Ta3Mo3C4Si2 (P-3m1)

Ta3Mo3C4Si2 was built from Ti3Mo3C4Si2 (P-3m1; itself made from Ta3AlC2 by substitution) by replacing Ti by Ta.

The geometry is from PBE (VASP, 520 eV cutoff) under symmetry constraints. Values from the machine-learned potential SevenNet-l3i5 follow a separate relaxation.

Computing times, on virtual CPUs of a shared server
Method | k-points | One run
PBE (VASP) | 12×12×2 | 3.2 min on 2 CPUs
r2SCAN+rVV10 (VASP) | 12×12×2 | 7.8 min on 4 CPUs
SevenNet-l3i5 | n/a | 1.3 s on 1 CPU
One run is the wall time to compute the 12-atom cell from scratch, at fixed geometry with those k-points, plus any analysis of its bands, orbitals and charges, which differs between methods.

The density of states is a broadened average over interpolated bands, and can be 20% or more from the value at the Fermi level itself. The formation energy's elemental references include diamond-cubic C.

The crystal is trigonal (P-3m1). Its primitive cell in POSCAR format:
Ta3Mo3C4Si2
1.0
3.1311 0 0
-1.5656 2.7116 0
0 0 17.6789
C Si Ta Mo
4 2 3 3
Direct
0.6667 0.3333 0.4261
0.6667 0.3333 0.0726
0.3333 0.6667 0.5739
0.3333 0.6667 0.9274
0 0 0.2541
0 0 0.7459
0.3333 0.6667 0.1409
0.6667 0.3333 0.8591
0 0 0.5
0.6667 0.3333 0.6399
0.3333 0.6667 0.3601
0 0 0

Property | Method and value
Formation energy (eV/atom) | PBE gives −0.308, SevenNet-l3i5 gives −0.317
Volume per atom (Å³) | PBE gives 12.51, SevenNet-l3i5 gives 12.66
Bulk modulus (GPa) | SevenNet-l3i5 gives 200
Density of states within 0.4 eV of E_F (states/eV per atom) | PBE gives 0.54

It has no band gap in PBE, and the states at the Fermi level are mainly Mo d and Ta d.

At 0 K, SevenNet-l3i5 finds it unstable, with imaginary vibration in a supercell of 48 atoms (down to 94i cm⁻¹).